Nb2Mo2AgCu3 (P4mm)

This crystal was modelled from Ti2Mo2AgCu3 (P4mm; itself made from TiCu by substitution) by replacing Ti by Nb.

Structure relaxed by r2SCAN in the program VASP. Relaxed separately: PBEsol (VASP), the machine-learned potential PET-OMat-S and SG4 (VASP).

Computing times, on virtual CPUs of a shared Intel Xeon server
Method | k-points | One run
r2SCAN (VASP) | 11×11×3 | not given
r2SCAN (GPAW) | 11×11×3 | 2.9 min on 6 CPUs
PBEsol (VASP) | 11×11×3 | not given
SG4 (VASP) | 11×11×3 | not given
PET-OMat-S | n/a | under 1 s on 1 CPU
One run is the wall time to compute the 8-atom cell from scratch, at fixed geometry with those k-points, plus any analysis of its bands, orbitals and charges, which differs between methods.

SG4 is a GGA for solids, built on the semiclassical atom's expansion to fourth order. The density of states is a broadened average over interpolated bands, and can be 20% or more from the value at the Fermi level itself.

The crystal is tetragonal, P4mm (No. 99), with a = 3.270 Å, c = 11.402 Å. Its sites are Nb 1a (0, 0, 0.2035), 1a (0, 0, 0.6858); Cu 1a (0, 0, 0.4503), 1a (0, 0, 0.9327), 1b (1/2, 1/2, 0.5519); Mo 1b (1/2, 1/2, 0.3219), 1b (1/2, 1/2, 0.8043); Ag 1b (1/2, 1/2, 0.0495).

Formation energy (eV/atom): r2SCAN gives 0.242, PBEsol gives 0.230, PET-OMat-S gives 0.228
Volume per atom (Å³): r2SCAN gives 15.24, PBEsol gives 14.90, PET-OMat-S gives 15.54, SG4 gives 14.92
Density of states at E_F (states/eV per atom): r2SCAN gives 0.76, PBEsol gives 0.78, SG4 gives 0.79

It has no band gap in r2SCAN, and the states at the Fermi level are mainly Mo d and Nb d.

At 0 K, PET-OMat-S finds it unstable, with imaginary vibration at the zone centre (down to 42i cm⁻¹). In r2SCAN it is unstable against its elements.